Relaxed structures: PbSiSe3

The amount of Ga in PbSiSe3 was varied, by putting it in place of one Pb atom in cells of 35 and 20 atoms. In each cell the atoms and the lattice relaxed.

PbSiSe3 (R3m), relaxed in r2SCAN+rVV10 (VASP):
{"group": "R3m", "cell": {"a": 3.642, "c": 33.262}, "sites": [["Pb", "3a", 0, 0, 0.4075], ["Se", "3a", 0, 0, 0.2244], ["Se", "3a", 0, 0, 0.7939], ["Se", "3a", 0, 0, 0.9749], ["Si", "3a", 0, 0, 0.5992]]}

PbSiSe3 (R3m), relaxed in LDA (CP2K) (doubtful: it relaxed to a cell whose proportions differ from the given one's by over 8%):
{"group": "R3m", "cell": {"a": 3.656, "c": 30.022}, "sites": [["Pb", "3a", 0, 0, 0.5929], ["Se", "3a", 0, 0, 0.0214], ["Se", "3a", 0, 0, 0.2039], ["Se", "3a", 0, 0, 0.7803], ["Si", "3a", 0, 0, 0.4015]]}

Ga substituting for Pb in PbSiSe3 (R3m), 14.3% Ga, relaxed in rev-vdW-DF2 (VASP):
{"group": "R3", "cell": {"a": 9.705, "c": 32.791}, "sites": [["Ga", "3a", 0, 0, 0.1083], ["Pb", "9b", 0.0684, 0.4704, 0.5053], ["Pb", "9b", 0.1356, 0.7237, 0.1697], ["Se", "3a", 0, 0, 0.3497], ["Se", "3a", 0, 0, 0.5927], ["Se", "3a", 0, 0, 0.7931], ["Se", "9b", 0.0473, 0.233, 0.2623], ["Se", "9b", 0.0483, 0.2398, 0.0145], ["Se", "9b", 0.0538, 0.2418, 0.4523], ["Se", "9b", 0.1237, 0.7188, 0.7712], ["Se", "9b", 0.1467, 0.7169, 0.5949], ["Se", "9b", 0.1469, 0.7142, 0.3471], ["Si", "3a", 0, 0, 0.9719], ["Si", "9b", 0.0464, 0.2385, 0.6376], ["Si", "9b", 0.1438, 0.7127, 0.9731]]}

Ga substituting for Pb in PbSiSe3 (R3m), 14.3% Ga, relaxed in LDA (CP2K):
{"group": "R3", "cell": {"a": 9.549, "c": 32.039}, "sites": [["Ga", "3a", 0, 0, 0.8231], ["Pb", "9b", 0.0685, 0.2622, 0.5523], ["Pb", "9b", 0.1346, 0.7239, 0.8849], ["Se", "3a", 0, 0, 0.0638], ["Se", "3a", 0, 0, 0.3061], ["Se", "3a", 0, 0, 0.5066], ["Se", "9b", 0.0464, 0.2328, 0.9758], ["Se", "9b", 0.0483, 0.2399, 0.7291], ["Se", "9b", 0.0531, 0.2399, 0.1683], ["Se", "9b", 0.1217, 0.7174, 0.486], ["Se", "9b", 0.1469, 0.7141, 0.0614], ["Se", "9b", 0.1469, 0.7166, 0.3087], ["Si", "3a", 0, 0, 0.6863], ["Si", "9b", 0.0466, 0.2388, 0.3515], ["Si", "9b", 0.1433, 0.7126, 0.6868]]}

Ga substituting for Pb in PbSiSe3 (R3m), 25% Ga, relaxed in rev-vdW-DF2 (VASP):
{"group": "R3m", "cell": {"a": 7.387, "c": 31.928}, "sites": [["Ga", "3a", 0, 0, 0.5511], ["Pb", "9b", 0.1671, 0.3342, 0.9363], ["Se", "3a", 0, 0, 0.0237], ["Se", "3a", 0, 0, 0.2148], ["Se", "3a", 0, 0, 0.7768], ["Se", "9b", 0, 0.5, 0.7773], ["Se", "9b", 0.1692, 0.3384, 0.3552], ["Se", "9b", 0.1795, 0.359, 0.5414], ["Si", "3a", 0, 0, 0.3996], ["Si", "9b", 0.1671, 0.3343, 0.7343]]}

Ga substituting for Pb in PbSiSe3 (R3m), 25% Ga, relaxed in r2SCAN+rVV10 (VASP):
{"group": "R3m", "cell": {"a": 7.343, "c": 32.23}, "sites": [["Ga", "3a", 0, 0, 0.9486], ["Pb", "9b", 0.1669, 0.3339, 0.2302], ["Se", "3a", 0, 0, 0.2835], ["Se", "3a", 0, 0, 0.4757], ["Se", "3a", 0, 0, 0.7247], ["Se", "9b", 0.0003, 0.5002, 0.7242], ["Se", "9b", 0.0041, 0.502, 0.4776], ["Se", "9b", 0.0236, 0.5118, 0.2906], ["Si", "3a", 0, 0, 0.1008], ["Si", "9b", 0.0008, 0.5004, 0.0996]]}

Ga substituting for Pb in PbSiSe3 (R3m), 25% Ga, relaxed in LDA (CP2K):
{"group": "R3m", "cell": {"a": 7.27, "c": 31.136}, "sites": [["Ga", "3a", 0, 0, 0.0527], ["Pb", "9b", 0.1669, 0.3339, 0.436], ["Se", "3a", 0, 0, 0.2771], ["Se", "3a", 0, 0, 0.5232], ["Se", "3a", 0, 0, 0.7155], ["Se", "9b", 0.167, 0.3341, 0.6109], ["Se", "9b", 0.169, 0.3379, 0.8547], ["Se", "9b", 0.1798, 0.3597, 0.0418], ["Si", "3a", 0, 0, 0.8993], ["Si", "9b", 0.1672, 0.3345, 0.2341]]}
